Magnetic moments of Mn3Rh4Si3 (Cmc21)

The starting structure is that of Rh7B3 (P63mc), with the Rh on one of its sites replaced by Mn, and B replaced by Si.

Method
VASP relaxed the atoms and the lattice in PBE, with PBE PAW potentials (Si, Mn_pv, Rh_pv), a 520 eV cutoff, Gaussian smearing of 0.1 eV and 4×4×6 k-points along the computed cell's own vectors. The spins are collinear and spin–orbit coupling is left out, so no moment has an orbital part. An atom's moment is the part within a sphere round it, so the atoms' moments needn't add up to the cell's. In a test, such moments on V to Ni lay typically 0.2 to 0.4 μB from measured ordered moments. In a test, a search of spin orders like the one below ended with antiparallel spins for three in four known antiferromagnets, and with parallel ones for seven in eight ferromagnets.

Computing times, on virtual CPUs of a shared server
Method | k-points | Work | Runs | Total CPU time
PBE (VASP) | 4×4×6 | 1 cell of 20 atoms, relaxed | 13 | 10 h
A total includes any relaxation, mostly from another method's geometry, and further runs for band edges, spin states, other properties or references, whose cells and meshes can differ.

The relaxed crystal lies within 0.1 Å of the higher symmetry P63mc. In a test of crystals so near a higher symmetry, about one in twenty had stopped over 1 meV per atom short of its minimum. The PBE formation energy is against the pure elements, each relaxed by the same method, and has no fitted corrections. In a test on known compounds, such values lay typically 0.05 eV per atom from measured enthalpies, and over 0.18 in one case of ten. It doesn't show whether the crystal is stable against other compounds.

Results
Net spin moment of the 20-atom cell: PBE gives 0.00 μB
Formation energy: PBE gives −0.432 eV/atom
Volume: PBE gives 13.94 Å³ per atom

In PBE the state given has antiparallel spins that cancel, and no gap or one of under 0.1 eV. Its spins started with sizes of 4 μB on Mn. The crystal was first relaxed from a start with parallel spins, and two other patterns of signs were then tried at that geometry. The lower lay 114 meV per atom of Mn below the first state, so it was relaxed in its turn and is the one given. The first had parallel spins, with a net moment of 22.71 μB for this cell. An order that wasn't tried may lie lower. The relaxation kept the symmetry of the atoms and their starting spins. Any distortions of under 0.02 Å were then averaged out. The crystal started in the space group P63mc and ended in Cmc21. That change may belong to this one state at 0 K, and need not be seen in a sample.

Structure
The crystal is orthorhombic (Cmc21). Its 20-atom cell in POSCAR format:
Mn3Rh4Si3
1.0
8.1829 0 0
-4.0915 7.069 0
0 0 4.8185
Si Mn Rh
6 6 8
Direct
0.3673 0.1842 0.3252
0.817 0.1842 0.3252
0.8143 0.6286 0.3214
0.6327 0.8158 0.8252
0.183 0.8158 0.8252
0.1857 0.3714 0.8214
0.9275 0.4623 0.0365
0.5348 0.4623 0.0365
0.5381 0.0763 0.032
0.0725 0.5377 0.5365
0.4652 0.5377 0.5365
0.4619 0.9237 0.532
0.3356 0.6712 0.0474
0.6644 0.3288 0.5474
0.7193 0.8584 0.2974
0.1391 0.8584 0.2974
0.142 0.2839 0.2924
0.2807 0.1416 0.7974
0.8609 0.1416 0.7974
0.858 0.7161 0.7924

Spin moments in μB, in the same order of atoms:
PBE: 0.00 0.00 −0.03 0.00 0.00 0.03 3.03 3.03 −3.12 −3.03 −3.03 3.12 0.05 −0.05 0.00 0.00 −0.07 0.00 0.00 0.07